Computed properties of Au4AgSn3 (Pmm2)

The starting structure is that of AuSn (P6_3/mmc), with 1/4 of the Sn replaced by Ag in one ordered arrangement.

The geometry is from r2SCAN (our DFT code, 500 eV cutoff) under symmetry constraints. Values from PBEsol (our DFT code) and the machine-learned potential PET-OMat-S follow a separate relaxation.

Computing times, on virtual CPUs of a shared AMD EPYC server
Method | k-points | One run
r2SCAN (our DFT code) | 8×6×5 | 2.6 min on 1 CPU
PBEsol (our DFT code) | 8×6×5 | 97 s on 1 CPU
TM (VASP) | 8×6×5 | not given
rSCAN (VASP) | 8×6×5 | not given
HSE06 (our DFT code) | 7×5×4 | 2.5 min on 4 CPUs
PET-OMat-S | n/a | under 1 s on 1 CPU
One run is the wall time to compute the 8-atom cell from scratch, at fixed geometry with those k-points, plus any analysis of its bands, orbitals and charges, which differs between methods.

The density of states is a broadened average over interpolated bands, and can be 20% or more from the value at the Fermi level itself. The k-mesh alone can make changes of about 3% in the density of states, so its trend here is hardly resolved.

The crystal is orthorhombic (Pmm2). Its primitive cell in JSON:
{"lattice_angstrom": [[0.0, 0.0, -4.318], [0.0, 5.6564, 0.0], [7.2766, 0.0, 0.0]], "species": ["Ag", "Sn", "Sn", "Sn", "Au", "Au", "Au", "Au"], "fractional": [[0.0, 0.0, 0.6627], [0.0, 0.5, 0.3448], [0.5, 0.0, 0.1606], [0.5, 0.5, 0.8313], [0.0, 0.2513, 0.9999], [0.0, 0.7487, 0.9999], [0.5, 0.2463, 0.5004], [0.5, 0.7537, 0.5004]]}

Formation energy (eV/atom): r2SCAN gives −0.078, PBEsol gives −0.118, PET-OMat-S gives −0.139
Volume per atom (Å³): r2SCAN gives 22.22, PBEsol gives 21.70, PET-OMat-S gives 23.11
Bulk modulus (GPa): PET-OMat-S gives 75
Density of states at E_F (states/eV per atom): r2SCAN gives 0.37, PBEsol gives 0.39
Highest phonon at Γ (cm⁻¹): r2SCAN gives 169, PBEsol gives 176, PET-OMat-S gives 166

It has no band gap in r2SCAN. It has none in HSE06 either.

At 0 K, r2SCAN finds no imaginary vibration at the zone centre, though the hybrid HSE06 in our DFT code finds almost no stiffness against one strain.